TlCrRhO4 (C2/c)

The starting structure is that of TlCuAsO4 (C2/c), with Cu replaced by Cr, and As replaced by Rh.

Method
VASP relaxed the atoms and the lattice in PBE+U, with PBE PAW potentials (O, Cr_pv, Rh_pv, Tl_d), a 520 eV cutoff, Gaussian smearing of 0.05 eV, U = 3.7 eV on Cr d and 5×5×2 k-points along the computed cell's own vectors. r2SCAN was run once at that geometry, with no U, from the same starting spins. Its potential for Cr has the 3p shell in the core. The spins are collinear and spin–orbit coupling is left out, so no moment has an orbital part. An atom's moment is the part within a sphere round it, so the atoms' moments needn't add up to the cell's. In a test, such moments on V to Ni lay typically 0.2 to 0.4 μB from measured ordered moments. In a test, a search of spin orders like the one below ended with antiparallel spins for three in four known antiferromagnets, and with parallel ones for seven in eight ferromagnets.

Computing times, on virtual CPUs of a shared server
Method | k-points | Work | Runs | Total CPU time
PBE+U (VASP) | 5×5×2 | 1 cell of 28 atoms, relaxed | 15 | 16 h
r2SCAN (VASP) | 5×5×2 | 1 cell of 28 atoms, fixed geometry | 1 | 3.1 h
A total includes any relaxation, mostly from another method's geometry, and further runs for band edges, spin states, other properties or references, whose cells and meshes can differ.

The atoms moved far, or the cell changed much in shape, as it relaxed. So its bonds may not be those of the starting structure. In a metal, r2SCAN tends to overstate moments. The PBE+U formation energy is against the pure elements, each relaxed by the same method but with no U on Cr. It includes the fitted corrections of Wang et al. (2021) that the Materials Project uses: −0.687 eV for each O and −1.999 eV for each Cr. In a test on known compounds, such values lay typically 0.05 eV per atom from measured enthalpies, and over 0.18 in one case of ten. It doesn't show whether the crystal is stable against other compounds.

Structure
The crystal is monoclinic (C2/c). Its 28-atom cell in JSON:
{"lattice_angstrom": [[2.9737, -4.0792, 0.324], [2.9737, 4.0792, 0.324], [0.58, 0.0, 16.8761]], "species": ["O", "O", "O", "O", "O", "O", "O", "O", "O", "O", "O", "O", "O", "O", "O", "O", "Cr", "Cr", "Cr", "Cr", "Rh", "Rh", "Rh", "Rh", "Tl", "Tl", "Tl", "Tl"], "fractional": [[0.0328, 0.5224, 0.7484], [0.4776, 0.9672, 0.7516], [0.9672, 0.4776, 0.2516], [0.5224, 0.0328, 0.2484], [0.8628, 0.3742, 0.4365], [0.6258, 0.1372, 0.0635], [0.1372, 0.6258, 0.5635], [0.3742, 0.8628, 0.9365], [0.5336, 0.5358, 0.6699], [0.4642, 0.4664, 0.8301], [0.4664, 0.4642, 0.3301], [0.5358, 0.5336, 0.1699], [0.0462, 0.0231, 0.6699], [0.9769, 0.9538, 0.8301], [0.9538, 0.9769, 0.3301], [0.0231, 0.0462, 0.1699], [0.2551, 0.2447, 0.75], [0.7553, 0.7449, 0.75], [0.7449, 0.7553, 0.25], [0.2447, 0.2551, 0.25], [0.3009, 0.7906, 0.6518], [0.2094, 0.6991, 0.8482], [0.6991, 0.2094, 0.3482], [0.7906, 0.3009, 0.1518], [0.746, 0.2389, 0.579], [0.7611, 0.254, 0.921], [0.254, 0.7611, 0.421], [0.2389, 0.746, 0.079]]}

Spin moments in μB, in the same order of atoms:
PBE+U: −0.04 −0.04 0.04 0.04 0.18 0.18 −0.18 −0.18 −0.08 −0.08 0.08 0.08 −0.09 −0.09 0.09 0.09 2.92 2.92 −2.92 −2.92 −0.49 −0.49 0.49 0.49 0.00 0.00 0.00 0.00
r2SCAN: −0.01 −0.01 0.01 0.01 0.19 0.19 −0.19 −0.19 −0.07 −0.07 0.07 0.07 −0.07 −0.07 0.07 0.07 2.84 2.84 −2.84 −2.84 −0.54 −0.54 0.54 0.54 0.01 0.01 −0.01 −0.01

Results
Net spin moment of the 28-atom cell: PBE+U gives 0.00 μB, r2SCAN gives 0.06 μB
Formation energy: PBE+U gives −1.445 eV/atom
Volume: PBE+U gives 14.57 Å³ per atom

In PBE+U the state given has antiparallel spins that cancel, and no gap or one of under 0.1 eV. Its spins started with sizes of 4 μB on Cr and 1 μB on Rh. The crystal was first relaxed from a start with parallel spins, and two other patterns of signs were then tried at that geometry. The lower lay 5 meV per atom of Cr or Rh below the first state, so it was relaxed in its turn and is the one given. The first had parallel spins, with a net moment of 15.64 μB for this cell. So small a difference leaves the true order open. The relaxation kept the symmetry of the atoms and their starting spins. Any distortions of under 0.02 Å were then averaged out.